Nd5Mn2Rh3 (I213)

The starting structure is that of La5Ru3Al2 (I213), with La replaced by Nd, Al replaced by Mn, and Ru replaced by Rh.

VASP relaxed the atoms and the lattice in PBE, with PBE PAW potentials (Mn_pv, Rh_pv, Nd_3), a 520 eV cutoff, Gaussian smearing of 0.1 eV and 4×4×4 k-points along the computed cell's own vectors. The spins are collinear and spin–orbit coupling is left out, so no moment has an orbital part. An atom's moment is the part within a sphere round it, so the atoms' moments needn't add up to the cell's. In a test, such moments on V to Ni lay typically 0.2 to 0.4 μB from measured ordered moments. In a test, a search of spin orders like the one below ended with antiparallel spins for three in four known antiferromagnets, and with parallel ones for seven in eight ferromagnets.

Computing times, on virtual CPUs of a shared server
Method | k-points | Work | Runs | Total CPU time
PBE (VASP) | 4×4×4 | 1 cell of 20 atoms, relaxed | 4 | 5.9 h
A total includes any relaxation, mostly from another method's geometry, and further runs for band edges, spin states, other properties or references, whose cells and meshes can differ.

The 4f electrons of Nd are frozen in the core, as in Nd³⁺, so no computed moment includes theirs. By Hund's rules the free ion has 3.27 μB, from spin and orbit together, and a crystal's field can lower that. The PBE formation energy is against the pure elements, each relaxed by the same method, and has no fitted corrections. In a test on known compounds, such values lay typically 0.05 eV per atom from measured enthalpies, and over 0.18 in one case of ten. It doesn't show whether the crystal is stable against other compounds.

Net spin moment of the 20-atom cell, without the 4f electrons of Nd: PBE gives 14.83 μB
Formation energy: PBE gives −0.349 eV/atom
Volume: PBE gives 24.12 Å³ per atom

In PBE the state given has parallel spins, and no gap or one of under 0.1 eV. Its spins started with sizes of 4 μB on Mn. The crystal was first relaxed from a start with parallel spins, and two other patterns of signs were then tried at that geometry. The first state is the one given. The nearest other had antiparallel spins that don't cancel, with a net moment of 7.24 μB for this cell, and lay 29 meV per atom of Mn above it. An order that wasn't tried may lie lower. The relaxation kept the symmetry of the atoms and their starting spins. Any distortions of under 0.02 Å were then averaged out.

The crystal is cubic, I213 (No. 199), with a = 9.881 Å. These and the sites are of the conventional cell, and the computed one has 20 atoms.

Element | Site | Position | Spin moment in PBE, without the 4f electrons of Nd (μB)
Mn | 8a | 0.3006, 0.3006, 0.3006 | 3.74
Rh | 12b | 0, 1/4, 0.8787 | 0.12
Nd | 12b | 0, 1/4, 0.4387 | −0.11
Nd | 8a | 0.1141, 0.1141, 0.1141 | −0.03